Relaxed structures: Ta3Nb2N5

Biaxial strain was applied to Ta3Nb2N5 in the (001) plane. Positive strain is tensile. Indices refer to the conventional cell of the ordered crystal (Amm2). On the hexagonal axes of the simpler crystal in which Nb and Ta aren't told apart, (001) is of the type {10-10}. The atoms and the rest of the lattice relaxed, so that the only stress is the imposed one.

Ta3Nb2N5 (Amm2), relaxed in PBEsol:
{"group": "Amm2", "cell": {"a": 2.865, "b": 2.929, "c": 25.367}, "sites": [["N", "2a", 0, 0, 0.0659], ["N", "2a", 0, 0, 0.2659], ["N", "2a", 0, 0, 0.4667], ["N", "2a", 0, 0, 0.6674], ["N", "2a", 0, 0, 0.8675], ["Nb", "2b", 0.5, 0, 0.5998], ["Nb", "2b", 0.5, 0, 0.7998], ["Ta", "2b", 0.5, 0, 0.0002], ["Ta", "2b", 0.5, 0, 0.2002], ["Ta", "2b", 0.5, 0, 0.4001]]}

Ta3Nb2N5 (Amm2), -1% biaxial strain in the (001) plane, relaxed in r2SCAN:
{"group": "Amm2", "cell": {"a": 2.852, "b": 2.913, "c": 25.64}, "sites": [["N", "2a", 0, 0, 0.0656], ["N", "2a", 0, 0, 0.2657], ["N", "2a", 0, 0, 0.4667], ["N", "2a", 0, 0, 0.6675], ["N", "2a", 0, 0, 0.8676], ["Nb", "2b", 0.5, 0, 0.5997], ["Nb", "2b", 0.5, 0, 0.7999], ["Ta", "2b", 0.5, 0, 0.0002], ["Ta", "2b", 0.5, 0, 0.2002], ["Ta", "2b", 0.5, 0, 0.4002]]}

Ta3Nb2N5 (Amm2), -1% biaxial strain in the (001) plane, relaxed in PBEsol:
{"group": "Amm2", "cell": {"a": 2.837, "b": 2.899, "c": 25.519}, "sites": [["N", "2a", 0, 0, 0.0658], ["N", "2a", 0, 0, 0.2659], ["N", "2a", 0, 0, 0.4667], ["N", "2a", 0, 0, 0.6673], ["N", "2a", 0, 0, 0.8674], ["Nb", "2b", 0.5, 0, 0.5998], ["Nb", "2b", 0.5, 0, 0.7999], ["Ta", "2b", 0.5, 0, 0.0002], ["Ta", "2b", 0.5, 0, 0.2002], ["Ta", "2b", 0.5, 0, 0.4002]]}

Ta3Nb2N5 (Amm2), -0.5% biaxial strain in the (001) plane, relaxed in r2SCAN:
{"group": "Amm2", "cell": {"a": 2.867, "b": 2.928, "c": 25.569}, "sites": [["N", "2a", 0, 0, 0.0656], ["N", "2a", 0, 0, 0.2657], ["N", "2a", 0, 0, 0.4667], ["N", "2a", 0, 0, 0.6675], ["N", "2a", 0, 0, 0.8676], ["Nb", "2b", 0.5, 0, 0.5997], ["Nb", "2b", 0.5, 0, 0.7998], ["Ta", "2b", 0.5, 0, 0.0002], ["Ta", "2b", 0.5, 0, 0.2002], ["Ta", "2b", 0.5, 0, 0.4002]]}

Ta3Nb2N5 (Amm2), -0.5% biaxial strain in the (001) plane, relaxed in PBEsol:
{"group": "Amm2", "cell": {"a": 2.851, "b": 2.914, "c": 25.441}, "sites": [["N", "2a", 0, 0, 0.0659], ["N", "2a", 0, 0, 0.2659], ["N", "2a", 0, 0, 0.4667], ["N", "2a", 0, 0, 0.6673], ["N", "2a", 0, 0, 0.8674], ["Nb", "2b", 0.5, 0, 0.5998], ["Nb", "2b", 0.5, 0, 0.7999], ["Ta", "2b", 0.5, 0, 0.0002], ["Ta", "2b", 0.5, 0, 0.2002], ["Ta", "2b", 0.5, 0, 0.4001]]}

Ta3Nb2N5 (Amm2), +0.5% biaxial strain in the (001) plane, relaxed in r2SCAN:
{"group": "Amm2", "cell": {"a": 2.895, "b": 2.957, "c": 25.429}, "sites": [["N", "2a", 0, 0, 0.0657], ["N", "2a", 0, 0, 0.2658], ["N", "2a", 0, 0, 0.4667], ["N", "2a", 0, 0, 0.6675], ["N", "2a", 0, 0, 0.8677], ["Nb", "2b", 0.5, 0, 0.5997], ["Nb", "2b", 0.5, 0, 0.7998], ["Ta", "2b", 0.5, 0, 0.0001], ["Ta", "2b", 0.5, 0, 0.2002], ["Ta", "2b", 0.5, 0, 0.4001]]}

Ta3Nb2N5 (Amm2), +0.5% biaxial strain in the (001) plane, relaxed in PBEsol:
{"group": "Amm2", "cell": {"a": 2.88, "b": 2.943, "c": 25.295}, "sites": [["N", "2a", 0, 0, 0.0659], ["N", "2a", 0, 0, 0.2659], ["N", "2a", 0, 0, 0.4667], ["N", "2a", 0, 0, 0.6674], ["N", "2a", 0, 0, 0.8675], ["Nb", "2b", 0.5, 0, 0.5997], ["Nb", "2b", 0.5, 0, 0.7998], ["Ta", "2b", 0.5, 0, 0.0002], ["Ta", "2b", 0.5, 0, 0.2001], ["Ta", "2b", 0.5, 0, 0.4]]}

Ta3Nb2N5 (Amm2), +1% biaxial strain in the (001) plane, relaxed in r2SCAN:
{"group": "Amm2", "cell": {"a": 2.91, "b": 2.972, "c": 25.362}, "sites": [["N", "2a", 0, 0, 0.0657], ["N", "2a", 0, 0, 0.2658], ["N", "2a", 0, 0, 0.4667], ["N", "2a", 0, 0, 0.6676], ["N", "2a", 0, 0, 0.8677], ["Nb", "2b", 0.5, 0, 0.5997], ["Nb", "2b", 0.5, 0, 0.7998], ["Ta", "2b", 0.5, 0, 0.0001], ["Ta", "2b", 0.5, 0, 0.2002], ["Ta", "2b", 0.5, 0, 0.4001]]}

Ta3Nb2N5 (Amm2), +1% biaxial strain in the (001) plane, relaxed in PBEsol:
{"group": "Amm2", "cell": {"a": 2.894, "b": 2.958, "c": 25.225}, "sites": [["N", "2a", 0, 0, 0.0659], ["N", "2a", 0, 0, 0.2659], ["N", "2a", 0, 0, 0.4667], ["N", "2a", 0, 0, 0.6674], ["N", "2a", 0, 0, 0.8675], ["Nb", "2b", 0.5, 0, 0.5997], ["Nb", "2b", 0.5, 0, 0.7998], ["Ta", "2b", 0.5, 0, 0.0001], ["Ta", "2b", 0.5, 0, 0.2001], ["Ta", "2b", 0.5, 0, 0.4]]}

Ta3Nb2N5 (Amm2), +1% biaxial strain in the (001) plane, other dimensions held, relaxed in r2SCAN:
{"group": "Amm2", "cell": {"a": 2.91, "b": 2.972, "c": 25.5}, "sites": [["N", "2a", 0, 0, 0.0656], ["N", "2a", 0, 0, 0.2657], ["N", "2a", 0, 0, 0.4667], ["N", "2a", 0, 0, 0.6676], ["N", "2a", 0, 0, 0.8677], ["Nb", "2b", 0.5, 0, 0.5997], ["Nb", "2b", 0.5, 0, 0.7998], ["Ta", "2b", 0.5, 0, 0.0001], ["Ta", "2b", 0.5, 0, 0.2002], ["Ta", "2b", 0.5, 0, 0.4002]]}

Ta3Nb2N5 (Amm2), +1% biaxial strain in the (001) plane, other dimensions held, relaxed in PBEsol:
{"group": "Amm2", "cell": {"a": 2.894, "b": 2.958, "c": 25.367}, "sites": [["N", "2a", 0, 0, 0.0659], ["N", "2a", 0, 0, 0.2659], ["N", "2a", 0, 0, 0.4667], ["N", "2a", 0, 0, 0.6674], ["N", "2a", 0, 0, 0.8675], ["Nb", "2b", 0.5, 0, 0.5997], ["Nb", "2b", 0.5, 0, 0.7998], ["Ta", "2b", 0.5, 0, 0.0002], ["Ta", "2b", 0.5, 0, 0.2001], ["Ta", "2b", 0.5, 0, 0.4001]]}
